HfZr5N6 (P4/mmm)

The starting structure is that of ZrN (Fm-3m), with 1/6 of the Zr replaced by Hf in one ordered arrangement.

Our DFT code relaxed the cell in PBEsol, with our DFT code's soft PAW datasets, plane waves to 420 eV, Gaussian smearing of 0.1 eV. A copy was also relaxed with the hybrid HSE06 (our DFT code).

Computing times, on virtual CPUs of a shared AMD EPYC server
Method | k-points | One run
PBEsol (our DFT code) | 10×10×3 | 37 s on 1 CPU
r2SCAN (our DFT code) | 10×10×3 | 74 s on 1 CPU
OFR2 (VASP) | 10×10×3 | not given
HSE06 (our DFT code) | 10×10×3 | 58 s on 8 CPUs
HSE03+SOC (our DFT code) | 10×10×3 | 3.1 min on 16 CPUs
One run is the wall time to compute the 12-atom cell from scratch, at fixed geometry with those k-points, plus any analysis of its bands, orbitals and charges, which differs between methods.

The resistivity is only the part that phonons cause in a perfect, ordered crystal, by the Boltzmann equation with harmonic phonons and no thermal expansion. In tests, half of 74 compounds measured 1.1 to 2 times r2SCAN's value, or 1.2 to 2.1 times PBEsol's, in part from their defects. A quarter measured more, carbides often several times as much, and a few about a third less than was computed. Spin-orbit coupling is left out, and can matter with Hf: in tests with Ta, W, Re, Ir and Pt, leaving it out put the resistivity 4 to 36% low. The mean over directions is the inverse of the mean conductivity, and is near a polycrystal's value. HSE06 tends to make a metal's bands too wide and its moments too large, so a GGA is often nearer to measurement.

Formation energy (eV/atom): PBEsol gives −1.925, HSE06 gives −1.836
Volume per atom (Å³): PBEsol gives 11.73, HSE06 gives 11.82
Resistivity from phonons at 300 K (mean over directions), in μΩ cm: PBEsol gives 12.0
Bulk modulus (GPa): PBEsol gives 272

It has no band gap in PBEsol, and the states at the Fermi level are mainly Zr d. It has none in HSE06 or HSE03+SOC either. r2SCAN in our DFT code disagrees on the resistivity from phonons at 300 K (mean over directions), giving 17.3 μΩ cm.

At 0 K, PBEsol finds no imaginary vibration in a supercell of 384 atoms.

{"space_group": "P4/mmm (No. 123)", "abc_angstrom": [3.21, 3.21, 13.657], "angles": [90, 90, 90], "sites": [["N", "2g", 0, 0, 0.1643], ["N", "1c", 0.5, 0.5, 0], ["N", "2h", 0.5, 0.5, 0.3338], ["N", "1b", 0, 0, 0.5], ["Zr", "2h", 0.5, 0.5, 0.1673], ["Zr", "2g", 0, 0, 0.3325], ["Zr", "1d", 0.5, 0.5, 0.5], ["Hf", "1a", 0, 0, 0]]}